Relaxed structures: LiTi3S6

In LiTi3S6, one Ti atom in 9 (site 2 of 2) was replaced by Hf or Pb. All runs used one cell of 30 atoms, in which the atoms and the lattice relaxed.

Hf substituting for Ti (site 2 of 2) in LiTi3S6 (P-3m1), 1 in 9, relaxed in PBE+D3(BJ) (VASP):
{"group": "P-31m", "cell": {"a": 5.876, "c": 17.209}, "sites": [["Hf", "1a", 0, 0, 0], ["Li", "1b", 0, 0, 0.5], ["Li", "2d", "1/3", "2/3", 0.5], ["S", "6k", 0, 0.3333, 0.4095], ["S", "6k", 0, 0.3333, 0.7585], ["S", "6k", 0, 0.3447, 0.0847], ["Ti", "2c", "1/3", "2/3", 0], ["Ti", "2e", 0, 0, 0.322], ["Ti", "4h", "1/3", "2/3", 0.322]]}

Pb substituting for Ti (site 2 of 2) in LiTi3S6 (P-3m1), 1 in 9, relaxed in PBE+D3(BJ) (VASP):
{"group": "P-31m", "cell": {"a": 5.936, "c": 17.147}, "sites": [["Li", "1b", 0, 0, 0.5], ["Li", "2d", "1/3", "2/3", 0.5], ["Pb", "1a", 0, 0, 0], ["S", "6k", 0, 0.333, 0.4095], ["S", "6k", 0, 0.3342, 0.7577], ["S", "6k", 0, 0.3717, 0.0882], ["Ti", "2c", "1/3", "2/3", 0], ["Ti", "2e", 0, 0, 0.3218], ["Ti", "4h", "1/3", "2/3", 0.3222]]}
